Relaxed structures: BaSc4Ga5

In BaSc4Ga5, every Ba atom was replaced by Sr, La or Eu. Each began in the structure of BaSc4Ga5, and the atoms and the lattice relaxed within its symmetry.

BaSc4Ga5 (P4/mmm), relaxed in PBEsol (VASP):
{"group": "P4/mmm", "cell": {"a": 3.435, "c": 17.186}, "sites": [["Ba", "1a", 0, 0, 0], ["Ga", "1d", 0.5, 0.5, 0.5], ["Ga", "2h", 0.5, 0.5, 0.1384], ["Ga", "2h", 0.5, 0.5, 0.3165], ["Sc", "2g", 0, 0, 0.2238], ["Sc", "2g", 0, 0, 0.4083]]}

BaSc4Ga5 (P4/mmm), relaxed in BEEF-vdW (VASP):
{"group": "P4/mmm", "cell": {"a": 3.5, "c": 17.456}, "sites": [["Ba", "1a", 0, 0, 0], ["Ga", "1d", 0.5, 0.5, 0.5], ["Ga", "2h", 0.5, 0.5, 0.1392], ["Ga", "2h", 0.5, 0.5, 0.3172], ["Sc", "2g", 0, 0, 0.2248], ["Sc", "2g", 0, 0, 0.4087]]}

SrSc4Ga5 (P4/mmm), relaxed in PBEsol (VASP):
{"group": "P4/mmm", "cell": {"a": 3.416, "c": 16.935}, "sites": [["Ga", "1d", 0.5, 0.5, 0.5], ["Ga", "2h", 0.5, 0.5, 0.1291], ["Ga", "2h", 0.5, 0.5, 0.313], ["Sc", "2g", 0, 0, 0.2185], ["Sc", "2g", 0, 0, 0.4064], ["Sr", "1a", 0, 0, 0]]}

SrSc4Ga5 (P4/mmm), relaxed in BEEF-vdW (VASP):
{"group": "P4/mmm", "cell": {"a": 3.471, "c": 17.223}, "sites": [["Ga", "1d", 0.5, 0.5, 0.5], ["Ga", "2h", 0.5, 0.5, 0.1292], ["Ga", "2h", 0.5, 0.5, 0.3133], ["Sc", "2g", 0, 0, 0.2191], ["Sc", "2g", 0, 0, 0.4065], ["Sr", "1a", 0, 0, 0]]}

LaSc4Ga5 (P4/mmm), relaxed in PBEsol (VASP):
{"group": "P4/mmm", "cell": {"a": 3.397, "c": 16.898}, "sites": [["Ga", "1d", 0.5, 0.5, 0.5], ["Ga", "2h", 0.5, 0.5, 0.1242], ["Ga", "2h", 0.5, 0.5, 0.3113], ["La", "1a", 0, 0, 0], ["Sc", "2g", 0, 0, 0.2164], ["Sc", "2g", 0, 0, 0.4058]]}

LaSc4Ga5 (P4/mmm), relaxed in BEEF-vdW (VASP):
{"group": "P4/mmm", "cell": {"a": 3.452, "c": 17.185}, "sites": [["Ga", "1d", 0.5, 0.5, 0.5], ["Ga", "2h", 0.5, 0.5, 0.1248], ["Ga", "2h", 0.5, 0.5, 0.3117], ["La", "1a", 0, 0, 0], ["Sc", "2g", 0, 0, 0.2171], ["Sc", "2g", 0, 0, 0.406]]}
